RbOs2Se6 (Fd-3m)

This crystal was built from RbOs2O6 (Fd-3m) by replacing O by Se.

How was it computed?
We optimised the atoms and lattice with plane-wave PBEsol in VASP, keeping the symmetry. For comparison we relaxed it with the machine-learned potential MACE-MPA-0.

Computing times, on virtual CPUs of a shared server
Method | k-points | One run
PBEsol (VASP) | 5×5×5 | 4.8 min on 2 CPUs
r2SCAN+rVV10 (VASP) | 5×5×5 | 3.8 min on 16 CPUs
MACE-MPA-0 | n/a | 1.1 s on 1 CPU
One run is the wall time to compute the 18-atom cell from scratch, at fixed geometry with those k-points, plus any analysis of its bands, orbitals and charges, which differs between methods.

A machine-learned potential finds that this structure, once disturbed, distorts and gains at least 78 meV per atom. The density of states is a broadened average over interpolated bands, and can be 20% or more from the value at the Fermi level itself.

Where are the atoms?
The crystal is cubic (Fd-3m). Its primitive cell in extended XYZ format, in Å:
18
Lattice="-4.3989 4.3986 6.2207 4.3986 4.3989 6.2207 -0.0003 8.7974 0" pbc="T T T"
Se 1.863 2.536 3.11
Se -2.536 11.333 6.221
Se 0 4.399 0.476
Se -1.863 2.536 3.11
Se 1.862 6.261 3.11
Se 0 4.399 5.745
Se -1.863 6.261 3.11
Se 2.536 11.334 6.221
Se -2.536 6.261 6.221
Se 2.536 6.261 6.221
Se 0 8.797 9.807
Se 0 8.797 2.634
Rb 0 8.797 6.221
Rb 0 13.196 9.331
Os -2.199 4.399 4.666
Os 0 2.199 1.555
Os 2.199 4.399 4.666
Os 0 6.598 1.555

What is known of its stability?
At 0 K, MACE-MPA-0 finds it unstable, with imaginary vibration at the zone centre (down to 62i cm⁻¹).

What does the calculation predict?
Formation energy (eV/atom): PBEsol gives −0.002, MACE-MPA-0 gives −0.115
Volume per atom (Å³): PBEsol gives 26.75, MACE-MPA-0 gives 27.99
Bulk modulus (GPa): MACE-MPA-0 gives 38
Density of states within 0.4 eV of E_F (states/eV per atom): PBEsol gives 0.94

It has no band gap in PBEsol, and the states at the Fermi level are mainly Os d and Se p.